NbSnO4 (Cmmm)

The starting structure is that of NbO2 (P4_2/mnm), with 1/2 of the Nb replaced by Sn in one ordered arrangement.

Method
We optimised the atoms and lattice with plane-wave PBEsol in VASP, keeping the symmetry. For comparison we relaxed it with the machine-learned potential SevenNet-0.

Computing times, on virtual CPUs of a shared server
Method | k-points | One run
PBEsol (VASP) | 7×7×11 | 1.7 min on 1 CPU
r2SCAN+rVV10 (VASP) | 7×7×11 | 3.1 min on 2 CPUs
SevenNet-0 | n/a | under 1 s on 1 CPU
One run is the wall time to compute the 6-atom cell from scratch, at fixed geometry with those k-points, plus any analysis of its bands, orbitals and charges, which differs between methods.

A machine-learned potential finds that this structure, once disturbed, distorts and gains at least 16 meV per atom. The density of states is a broadened average over interpolated bands, and can be 20% or more from the value at the Fermi level itself. The k-mesh alone can make changes of about 3% in the density of states, so its trend here is hardly resolved.

Structure
The crystal is orthorhombic (Cmmm). Its primitive cell in POSCAR format:
NbSnO4
1.0
3.3953 -3.4536 0
3.3953 3.4536 0
0 0 3.0996
O Nb Sn
4 1 1
Direct
0.3018 0.6982 0
0.7936 0.7936 0.5
0.6982 0.3018 0
0.2064 0.2064 0.5
0.5 0.5 0.5
0 0 0

Properties
Property | PBEsol | SevenNet-0
Formation energy (eV/atom) | −2.193 | −2.044
Volume per atom (Å³) | 12.12 | 12.47
Bulk modulus (GPa) | n/a | 182
Density of states at E_F (states/eV per atom) | 0.26 | n/a

It has no band gap in PBEsol, and the states at the Fermi level are mainly Nb d. Local-orbital vdW-DF2 in the program SIESTA disagrees on the volume per atom, giving 13.92 Å³.

Stability
At 0 K, SevenNet-0 finds it unstable, with imaginary vibration in a supercell of 48 atoms (down to 136i cm⁻¹).